Relaxed structures: SnSi2Ge3

Biaxial strain was applied to SnSi2Ge3 in the (11-20) plane. Positive strain is tensile. Indices refer to the conventional cell of the ordered crystal (P3m1). The atoms and the rest of the lattice relaxed, so that the only stress is the imposed one.

SnSi2Ge3 (P3m1), relaxed in PBE (GPAW):
{"group": "P3m1", "cell": {"a": 4.087, "c": 20.32}, "sites": [["Ge", "1b", "1/3", "2/3", 0.3374], ["Ge", "1b", "1/3", "2/3", 0.6548], ["Ge", "1b", "1/3", "2/3", 0.9959], ["Ge", "1c", "2/3", "1/3", 0.1797], ["Ge", "1c", "2/3", "1/3", 0.4962], ["Ge", "1c", "2/3", "1/3", 0.8387], ["Si", "1b", "1/3", "2/3", 0.4581], ["Si", "1c", "2/3", "1/3", 0.2992], ["Si", "1c", "2/3", "1/3", 0.617], ["Si", "1c", "2/3", "1/3", 0.9584], ["Sn", "1b", "1/3", "2/3", 0.1278], ["Sn", "1b", "1/3", "2/3", 0.7868]]}

SnSi2Ge3 (P3m1), -0.8% biaxial strain in the (11-20) plane, relaxed in PBE (GPAW):
{"group": "Cm", "cell": {"a": 7.023, "b": 4.103, "c": 20.157, "beta": 90.0}, "sites": [["Ge", "2a", 0.1672, 0.5, 0.4961], ["Ge", "2a", 0.1675, 0.5, 0.8386], ["Ge", "2a", 0.1681, 0.5, 0.1796], ["Ge", "2a", 0.3326, 0, 0.9957], ["Ge", "2a", 0.3326, 0, 0.6546], ["Ge", "2a", 0.3326, 0, 0.3373], ["Si", "2a", 0.1669, 0.5, 0.9586], ["Si", "2a", 0.167, 0.5, 0.6171], ["Si", "2a", 0.167, 0.5, 0.2994], ["Si", "2a", 0.3328, 0, 0.4583], ["Sn", "2a", 0.3325, 0, 0.7868], ["Sn", "2a", 0.3331, 0, 0.1278]]}

SnSi2Ge3 (P3m1), -1.6% biaxial strain in the (11-20) plane, relaxed in PBE (GPAW):
{"group": "Cm", "cell": {"a": 6.966, "b": 4.129, "c": 19.994, "beta": 90.0}, "sites": [["Ge", "2a", 0.1679, 0.5, 0.4958], ["Ge", "2a", 0.169, 0.5, 0.8386], ["Ge", "2a", 0.17, 0.5, 0.1801], ["Ge", "2a", 0.3311, 0, 0.3376], ["Ge", "2a", 0.3318, 0, 0.9954], ["Ge", "2a", 0.3318, 0, 0.6538], ["Si", "2a", 0.1675, 0.5, 0.3002], ["Si", "2a", 0.1678, 0.5, 0.9588], ["Si", "2a", 0.1682, 0.5, 0.6171], ["Si", "2a", 0.3315, 0, 0.4588], ["Sn", "2a", 0.3312, 0, 0.7862], ["Sn", "2a", 0.3322, 0, 0.1277]]}

SnSi2Ge3 (P3m1), -2.4% biaxial strain in the (11-20) plane, relaxed in PBE (GPAW):
{"group": "Cm", "cell": {"a": 6.91, "b": 4.15, "c": 19.832, "beta": 90.0}, "sites": [["Ge", "2a", 0.1686, 0.5, 0.4956], ["Ge", "2a", 0.1708, 0.5, 0.8385], ["Ge", "2a", 0.1719, 0.5, 0.18], ["Ge", "2a", 0.3299, 0, 0.3375], ["Ge", "2a", 0.3303, 0, 0.9951], ["Ge", "2a", 0.3307, 0, 0.6535], ["Si", "2a", 0.1677, 0.5, 0.3005], ["Si", "2a", 0.168, 0.5, 0.9591], ["Si", "2a", 0.1685, 0.5, 0.6173], ["Si", "2a", 0.3306, 0, 0.4591], ["Sn", "2a", 0.331, 0, 0.7862], ["Sn", "2a", 0.332, 0, 0.1276]]}

SnSi2Ge3 (P3m1), -2.4% biaxial strain in the (11-20) plane, other dimensions held, relaxed in PBE (GPAW):
{"group": "Cm", "cell": {"a": 6.91, "b": 4.087, "c": 19.832, "beta": 90.0}, "sites": [["Ge", "2a", 0.1679, 0.5, 0.4957], ["Ge", "2a", 0.1691, 0.5, 0.1803], ["Ge", "2a", 0.17, 0.5, 0.8384], ["Ge", "2a", 0.3307, 0, 0.3376], ["Ge", "2a", 0.3317, 0, 0.9956], ["Ge", "2a", 0.332, 0, 0.6536], ["Si", "2a", 0.167, 0.5, 0.3005], ["Si", "2a", 0.1677, 0.5, 0.9586], ["Si", "2a", 0.1682, 0.5, 0.6171], ["Si", "2a", 0.3314, 0, 0.459], ["Sn", "2a", 0.3318, 0, 0.1277], ["Sn", "2a", 0.3325, 0, 0.7858]]}
